Relaxed structures: Ge3Si

Films of Ge3Si with (11-20) faces were cut to different thicknesses. Hydrogen caps every broken bond. The in-plane lattice was held at the bulk's, and all atoms relaxed.

The (11-20) surface of Ge3Si (P3m1), 5.9 Å film, hydrogen-capped, relaxed in PBEsol (GPAW):
20
Lattice="6.5263 0 0 0 6.8574 0 0 0 19.5142" pbc="T T F"
H 0.06 2.678 6.516
H 6.47 6.472 6.514
H 3.158 2.753 6.594
H 3.392 6.417 6.553
Si 3.68 3.444 7.829
Ge 6.079 3.436 7.786
Ge 0.424 5.709 7.793
Ge 2.87 5.697 7.84
Si 3.678 0.015 9.757
Ge 6.088 0.005 9.757
Ge 0.414 2.292 9.757
Ge 2.875 2.278 9.757
Si 3.68 3.444 11.685
Ge 6.079 3.436 11.728
Ge 0.424 5.709 11.722
Ge 2.87 5.697 11.675
H 3.158 2.753 12.92
H 0.06 2.678 12.999
H 3.392 6.417 12.961
H 6.47 6.472 13

The (11-20) surface of Ge3Si (P3m1), 7.9 Å film, hydrogen-capped, relaxed in PBEsol (GPAW):
24
Lattice="6.5263 0 0 0 6.8574 0 0 0 21.494" pbc="T T F"
H 0.053 2.674 6.504
H 6.479 6.477 6.508
H 3.149 2.752 6.603
H 3.4 6.421 6.571
Si 3.68 3.444 7.835
Ge 6.078 3.436 7.775
Ge 0.424 5.707 7.786
Ge 2.869 5.695 7.851
Si 3.674 0.007 9.776
Ge 6.088 0 9.755
Ge 0.412 2.292 9.751
Ge 2.879 2.281 9.77
Si 3.674 3.436 11.718
Ge 6.088 3.429 11.739
Ge 0.412 5.721 11.743
Ge 2.879 5.71 11.724
Ge 2.869 2.266 13.643
Si 3.68 0.015 13.659
Ge 6.078 0.008 13.719
Ge 0.424 2.278 13.708
H 3.4 2.993 14.923
H 3.149 6.181 14.891
H 6.479 3.049 14.986
H 0.053 6.103 14.99

The (11-20) surface of Ge3Si (P3m1), 9.9 Å film, hydrogen-capped, relaxed in PBEsol (GPAW):
28
Lattice="6.5263 0 0 0 6.8574 0 0 0 23.4739" pbc="T T F"
H 0.046 2.673 6.498
H 6.485 6.475 6.497
H 3.143 2.752 6.617
H 3.407 6.419 6.578
Si 3.68 3.444 7.846
Ge 6.078 3.437 7.771
Ge 0.425 5.707 7.779
Ge 2.869 5.695 7.858
Ge 6.087 0.002 9.746
Ge 0.413 2.291 9.746
Si 3.674 0.009 9.782
Ge 2.879 2.281 9.781
Si 3.671 3.431 11.737
Ge 6.088 3.427 11.737
Ge 0.411 5.722 11.737
Ge 2.882 5.714 11.737
Si 3.674 0.009 13.691
Ge 6.087 0.002 13.727
Ge 0.413 2.291 13.728
Ge 2.879 2.281 13.692
Si 3.68 3.444 15.628
Ge 2.869 5.695 15.616
Ge 6.078 3.437 15.703
Ge 0.425 5.707 15.695
H 3.143 2.752 16.857
H 3.407 6.419 16.896
H 0.046 2.673 16.976
H 6.485 6.475 16.976

The (11-20) surface of Ge3Si (P3m1), 11.9 Å film, hydrogen-capped, relaxed in PBEsol (GPAW):
32
Lattice="6.5263 0 0 0 6.8574 0 0 0 25.4537" pbc="T T F"
H 0.041 2.674 6.49
H 6.491 6.474 6.492
H 3.138 2.752 6.624
H 3.412 6.42 6.589
Ge 6.078 3.436 7.766
Ge 0.425 5.706 7.775
Si 3.68 3.444 7.851
Ge 2.869 5.695 7.866
Ge 6.087 0.002 9.743
Ge 0.413 2.29 9.74
Si 3.674 0.008 9.791
Ge 2.879 2.281 9.788
Si 3.671 3.432 11.744
Ge 6.088 3.428 11.729
Ge 0.412 5.719 11.731
Ge 2.882 5.713 11.747
Si 3.671 0.003 13.71
Ge 6.088 -0.001 13.725
Ge 0.412 2.291 13.722
Ge 2.882 2.284 13.707
Si 3.674 3.437 15.662
Ge 6.087 3.431 15.711
Ge 0.413 5.718 15.713
Ge 2.879 5.709 15.666
Si 3.68 0.015 17.602
Ge 2.869 2.266 17.588
Ge 6.078 0.007 17.688
Ge 0.425 2.277 17.678
H 3.138 6.181 18.83
H 3.412 2.991 18.865
H 6.491 3.046 18.962
H 0.041 6.103 18.964
